Trigonal V2W3MoC6 from first principles

This crystal was derived from Ta2W3MoN6 (P3m1; itself made from WN by substitution) by replacing Ta by V, then replacing N by C.

We optimised the atoms and lattice with plane-wave PBE in VASP, keeping the symmetry. For comparison we relaxed it with the machine-learned potential SevenNet-l3i5.

Computing times, on virtual CPUs of a shared server
Method | k-points | One run
PBE (VASP) | 12×12×2 | 2.4 min on 2 CPUs
r2SCAN (VASP) | 12×12×2 | 73 s on 16 CPUs
SevenNet-l3i5 | n/a | 1 s on 1 CPU
One run is the wall time to compute the 12-atom cell from scratch, at fixed geometry with those k-points, plus any analysis of its bands, orbitals and charges, which differs between methods.

The cell's proportions changed by 72% as it relaxed. The density of states is a broadened average over interpolated bands, and can be 20% or more from the value at the Fermi level itself. The formation energy's elemental references include diamond-cubic C.

Formation energy (eV/atom): PBE gives −0.089, SevenNet-l3i5 gives 0.042
Volume per atom (Å³): PBE gives 11.71, SevenNet-l3i5 gives 11.76
Density of states within 0.4 eV of E_F (states/eV per atom): PBE gives 0.40

It has no band gap in PBE, and the states at the Fermi level are mainly V d and W d.

At 0 K, SevenNet-l3i5 finds it unstable against strain.

data_V2W3MoC6
_symmetry_space_group_name_H-M 'P3m1'
_symmetry_Int_Tables_number 156
_cell_length_a 3.576
_cell_length_b 3.576
_cell_length_c 12.685
_cell_angle_alpha 90
_cell_angle_beta 90
_cell_angle_gamma 120
loop_
_atom_site_label
_atom_site_fract_x
_atom_site_fract_y
_atom_site_fract_z
C1 0.3333 0.6667 0.9863
C2 0.6667 0.3333 0.1506
C3 0.3333 0.6667 0.3075
C4 0.6667 0.3333 0.4723
C5 0.3333 0.6667 0.644
C6 0.6667 0.3333 0.8142
Mo1 0.3333 0.6667 0.8149
V1 0.3333 0.6667 0.1503
V2 0.6667 0.3333 0.3082
W1 0.3333 0.6667 0.4716
W2 0.6667 0.3333 0.6445
W3 0.6667 0.3333 0.9856